Relaxed structures: TaMoS2Se2

One point defect at a time was put into TaMoS2Se2: Mo vacancy; Ta-on-Mo antisite; Ta vacancy. The perfect cell has 24 atoms. Its lattice was held, and the atoms relaxed.

A neutral Mo vacancy in TaMoS2Se2 (P3m1), 24-atom cell, relaxed in PBE+D3(BJ) (VASP):
{"group": "P3m1", "cell": {"a": 6.58, "c": 12.317}, "sites": [["Mo", "3d", 0.1711, 0.3422, 0.2386], ["S", "1a", 0, 0, 0.1203], ["S", "1c", "2/3", "1/3", 0.6191], ["S", "3d", 0.1658, 0.3315, 0.6191], ["S", "3d", 0.5044, 0.0088, 0.1293], ["Se", "1a", 0, 0, 0.3742], ["Se", "1c", "2/3", "1/3", 0.8853], ["Se", "3d", 0.0154, 0.5077, 0.3843], ["Se", "3d", 0.167, 0.3341, 0.8875], ["Ta", "1a", 0, 0, 0.7459], ["Ta", "3d", 0.0021, 0.5011, 0.7443]]}

A neutral Ta-on-Mo antisite in TaMoS2Se2 (P3m1), 24-atom cell, relaxed in PBE+D3(BJ) (VASP):
{"group": "P3m1", "cell": {"a": 6.58, "c": 12.317}, "sites": [["Mo", "3d", 0.167, 0.3339, 0.2444], ["S", "1a", 0, 0, 0.1242], ["S", "1c", "2/3", "1/3", 0.6191], ["S", "3d", 0.0048, 0.5024, 0.1224], ["S", "3d", 0.1665, 0.333, 0.6192], ["Se", "1a", 0, 0, 0.3811], ["Se", "1c", "2/3", "1/3", 0.8866], ["Se", "3d", 0.0039, 0.502, 0.3827], ["Se", "3d", 0.1667, 0.3334, 0.887], ["Ta", "1a", 0, 0, 0.745], ["Ta", "1c", "2/3", "1/3", 0.2432], ["Ta", "3d", 0.5, 0.0001, 0.7445]]}

A neutral Ta vacancy in TaMoS2Se2 (P3m1), 24-atom cell, relaxed in PBE+D3(BJ) (VASP):
{"group": "P3m1", "cell": {"a": 6.58, "c": 12.317}, "sites": [["Mo", "1c", "2/3", "1/3", 0.2475], ["Mo", "3d", 0.1668, 0.3335, 0.2464], ["S", "1a", 0, 0, 0.1248], ["S", "1c", "2/3", "1/3", 0.6164], ["S", "3d", 0.1613, 0.3227, 0.6207], ["S", "3d", 0.5007, 0.0015, 0.1254], ["Se", "1a", 0, 0, 0.383], ["Se", "1c", "2/3", "1/3", 0.8746], ["Se", "3d", 0.0006, 0.5003, 0.3838], ["Se", "3d", 0.1766, 0.3531, 0.8901], ["Ta", "3d", 0.0158, 0.5079, 0.7368]]}
